Crystal record: FeGa4 (P4/mmm)

This crystal was built from FeSn4 (P4/mcc) by replacing Sn by Ga.

How was it computed?
We optimised the atoms and lattice with plane-wave PBEsol in our DFT code, keeping the symmetry. For comparison we relaxed it with the hybrid HSE06 (our DFT code), the machine-learned potential PET-OMat-S and r2SCAN (our DFT code).

Computing times, on virtual CPUs of a shared AMD EPYC server
Method | k-points | One run
PBEsol (our DFT code) | 5×5×5 | 36 s on 1 CPU
r2SCAN (our DFT code) | 5×5×5 | 31 s on 1 CPU
MS1 (VASP) | 5×5×5 | not given
HSE06 (our DFT code) | 5×5×5 | 2.5 min on 8 CPUs
PET-OMat-S | n/a | under 1 s on 1 CPU
PBEsol+DMFT (w2dynamics) | 14×6×6 | not given
One run is the wall time to compute the 10-atom cell from scratch, at fixed geometry with those k-points, plus any analysis of its bands, orbitals and charges, which differs between methods. DMFT's k-points and times are for primitive cells, which can have fewer atoms, and one run covers its bands and all the iterations of its loop.

HSE06 tends to make a metal's bands too wide and its moments too large, so a GGA is often nearer to measurement. The density of states is a broadened average over interpolated bands, and can be 20% or more from the value at the Fermi level itself. Bulk FeGa4 was computed with parallel spins. At its relaxed geometry under PBEsol, the lower of two antiparallel starts ends about 30 meV per magnetic atom higher, and no other order was tried.

Where are the atoms?
The crystal is tetragonal (P4/mmm). Its 10-atom cell in POSCAR format:
FeGa4
1.0
-5.6063 0 0
0 -5.6063 0
0 0 5.2182
Fe Ga
2 8
Direct
0 0 0.25
0 0 0.75
0.2651 0.265 0
0.7349 0.735 0
0.735 0.2651 0
0.265 0.7349 0
0.2651 0.735 0.5
0.7349 0.265 0.5
0.735 0.7349 0.5
0.265 0.2651 0.5

What does the calculation predict?
Property | Method and value
Formation energy (eV/atom) | PBEsol gives −0.047, PET-OMat-S gives −0.023
Spin moment per atom (μB) | PBEsol gives 0.29, HSE06 gives 0.49, r2SCAN gives 0.42
Volume per atom (Å³) | PBEsol gives 16.40, PET-OMat-S gives 17.22
Bulk modulus (GPa) | PET-OMat-S gives 77
Density of states within 0.4 eV of E_F (states/eV per atom) | PBEsol gives 0.61, HSE06 gives 0.34, r2SCAN gives 0.43

It has no band gap in PBEsol, and the states at the Fermi level are mainly Fe d and Ga p. It has none in HSE06 either. Dynamical mean-field theory (PBEsol+DMFT in w2dynamics; U = 6.6 eV and J = 0.82 eV on Fe d) describes the paramagnet at 600 K. Such results depend on U and J. The paramagnet is a metal whose quasiparticles are damped, so its mass enhancement is rough. It has a mass enhancement of 2.0 and unscreened d moments of up to 1.0 μB.

What is known of its stability?
At 0 K, PBEsol finds almost no stiffness against one strain.